Relaxed structures: MgBe2As2

In MgBe2As2, every As atom was replaced by P or Sb. Each began in the structure of MgBe2As2, and the atoms and the lattice relaxed within its symmetry.

MgBe2As2 (P-3m1), relaxed in r2SCAN (VASP):
{"group": "P-3m1", "cell": {"a": 3.782, "c": 6.413}, "sites": [["As", "2d", "1/3", "2/3", 0.7368], ["Be", "2d", "1/3", "2/3", 0.375], ["Mg", "1a", 0, 0, 0]]}

MgBe2As2 (P-3m1), relaxed in LAK (VASP):
{"group": "P-3m1", "cell": {"a": 3.798, "c": 6.436}, "sites": [["As", "2d", "1/3", "2/3", 0.7365], ["Be", "2d", "1/3", "2/3", 0.3757], ["Mg", "1a", 0, 0, 0]]}

MgBe2As2 (P-3m1), relaxed in B1WC (VASP):
{"group": "P-3m1", "cell": {"a": 3.758, "c": 6.384}, "sites": [["As", "2d", "1/3", "2/3", 0.7366], ["Be", "2d", "1/3", "2/3", 0.3745], ["Mg", "1a", 0, 0, 0]]}

MgBe2P2 (P-3m1), relaxed in B1WC (VASP):
{"group": "P-3m1", "cell": {"a": 3.622, "c": 6.172}, "sites": [["Be", "2d", "1/3", "2/3", 0.3737], ["Mg", "1a", 0, 0, 0], ["P", "2d", "1/3", "2/3", 0.7333]]}

MgBe2Sb2 (P-3m1), relaxed in PBEsol (VASP):
{"group": "P-3m1", "cell": {"a": 4.063, "c": 6.965}, "sites": [["Be", "2d", "1/3", "2/3", 0.3821], ["Mg", "1a", 0, 0, 0], ["Sb", "2d", "1/3", "2/3", 0.7417]]}

MgBe2P2 (P-3m1), held on the lattice of MgBe2As2, relaxed in r2SCAN (VASP):
{"group": "P-3m1", "cell": {"a": 3.782, "c": 6.412}, "sites": [["Be", "2d", "1/3", "2/3", 0.3742], ["Mg", "1a", 0, 0, 0], ["P", "2d", "1/3", "2/3", 0.7296]]}
